Relaxed structures: Sc2S

In Sc2S, a fraction x of the S atoms was replaced by Te. Every composition used one cell of 12 atoms with 4 of these sites, and the atoms and the lattice relaxed.

Sc2S (P4/nmm), relaxed in PBEsol (VASP):
{"group": "P4/nmm", "origin": 2, "cell": {"a": 3.605, "c": 9.236}, "sites": [["S", "2c", 0.25, 0.25, 0.6319], ["Sc", "2c", 0.25, 0.25, 0.3588], ["Sc", "2c", 0.25, 0.25, 0.9034]]}

Sc8Te3S (I4mm), relaxed in r2SCAN (VASP):
{"group": "I4mm", "cell": {"a": 5.464, "c": 20.11}, "sites": [["S", "2a", 0, 0, 0.9142], ["Sc", "2a", 0, 0, 0.1171], ["Sc", "2a", 0, 0, 0.2861], ["Sc", "2a", 0, 0, 0.6178], ["Sc", "2a", 0, 0, 0.7891], ["Sc", "4b", 0, 0.5, 0.2147], ["Sc", "4b", 0, 0.5, 0.3906], ["Te", "2a", 0, 0, 0.4355], ["Te", "4b", 0, 0.5, 0.0648]]}

Sc2Te (P4/nmm), relaxed in r2SCAN (VASP):
{"group": "P4/nmm", "origin": 2, "cell": {"a": 3.904, "c": 10.533}, "sites": [["Sc", "2c", 0.25, 0.25, 0.0692], ["Sc", "2c", 0.25, 0.25, 0.7433], ["Te", "2c", 0.25, 0.25, 0.3541]]}
